Crystal record: V4PdSi5 (P4/mmm)

V4PdSi5 was derived from Ru4PdSi5 (P4/mmm; itself made from RuSi by substitution) by replacing Ru by V.

How was it computed?
The geometry is from r2SCAN (our DFT code, 500 eV cutoff) under symmetry constraints. Values from the hybrid HSE06 (our DFT code), PBEsol (our DFT code) and the machine-learned potential PET-MAD-S 1.6 follow a separate relaxation.

Computing times, on virtual CPUs of a shared AMD EPYC server
Method | k-points | One run
r2SCAN (our DFT code) | 10×10×2 | 45 s on 1 CPU
r2SCAN (VASP) | 10×10×2 | not given
PBEsol (our DFT code) | 10×10×2 | 23 s on 1 CPU
MS-B86bl (VASP) | 10×10×2 | not given
r2SCAN+SOC (our DFT code) | 10×10×2 | 84 s on 1 CPU
HSE06 (our DFT code) | 10×10×2 | 45 s on 4 CPUs
PET-MAD-S 1.6 | n/a | under 1 s on 1 CPU
One run is the wall time to compute the 10-atom cell from scratch, at fixed geometry with those k-points, plus any analysis of its bands, orbitals and charges, which differs between methods.

A machine-learned potential finds that this structure, once disturbed, distorts and gains at least 173 meV per atom. HSE06 tends to make a metal's bands too wide and its moments too large, so a GGA is often nearer to measurement. The density of states is a broadened average over interpolated bands, and can be 20% or more from the value at the Fermi level itself.

Where are the atoms?
The crystal is tetragonal (P4/mmm). Its primitive cell in POSCAR format:
V4PdSi5
1.0
3.123 0 0
0 3.123 0
0 0 13.3724
Si V Pd
5 4 1
Direct
0.5 0.5 0
0.5 0.5 0.1923
0.5 0.5 0.3811
0.5 0.5 0.6189
0.5 0.5 0.8077
0 0 0.9034
0 0 0.0966
0 0 0.2886
0 0 0.7114
0 0 0.5

What does the calculation predict?
Method | Formation energy (eV/atom) | Volume per atom (Å³) | Density of states at E_F (states/eV per atom) | Highest phonon at Γ (cm⁻¹)
r2SCAN | −0.191 | 13.04 | 0.85 | n/a
HSE06 | −0.249 | 13.00 | 0.53 | n/a
PBEsol | −0.299 | 12.88 | 0.91 | 359
PET-MAD-S 1.6 | −0.244 | 13.01 | n/a | 350

It has no band gap in r2SCAN, and the states at the Fermi level are mainly V d. It has none in HSE06 either.

What is known of its stability?
At 0 K, PBEsol finds it unstable against strain.